Relaxed structures: YN

A uniaxial stress strained YN along [110]. Positive strain is tensile. The atoms and the rest of the lattice relaxed, so that the only stress is the imposed one.

YN (Fm-3m), -1.6% uniaxial strain along [110], relaxed in PBE (GPAW):
{"group": "Immm", "cell": {"a": 3.407, "b": 3.473, "c": 4.912}, "sites": [["N", "2c", 0, 0, 0.5], ["Y", "2a", 0, 0, 0]]}

YN (Fm-3m), -0.8% uniaxial strain along [110], relaxed in PBE (GPAW):
{"group": "Immm", "cell": {"a": 3.435, "b": 3.467, "c": 4.905}, "sites": [["N", "2c", 0, 0, 0.5], ["Y", "2a", 0, 0, 0]]}

YN (Fm-3m), +0.8% uniaxial strain along [110], relaxed in PBE (GPAW):
{"group": "Immm", "cell": {"a": 3.458, "b": 3.49, "c": 4.888}, "sites": [["N", "2c", 0, 0, 0.5], ["Y", "2a", 0, 0, 0]]}

YN (Fm-3m), +1.6% uniaxial strain along [110], relaxed in PBE (GPAW):
{"group": "Immm", "cell": {"a": 3.453, "b": 3.518, "c": 4.879}, "sites": [["N", "2c", 0, 0, 0.5], ["Y", "2a", 0, 0, 0]]}

YN (Fm-3m), +1.6% uniaxial strain along [110], other dimensions held, relaxed in PBE (GPAW):
{"group": "Immm", "cell": {"a": 3.462, "b": 3.518, "c": 4.896}, "sites": [["N", "2c", 0, 0, 0.5], ["Y", "2a", 0, 0, 0]]}
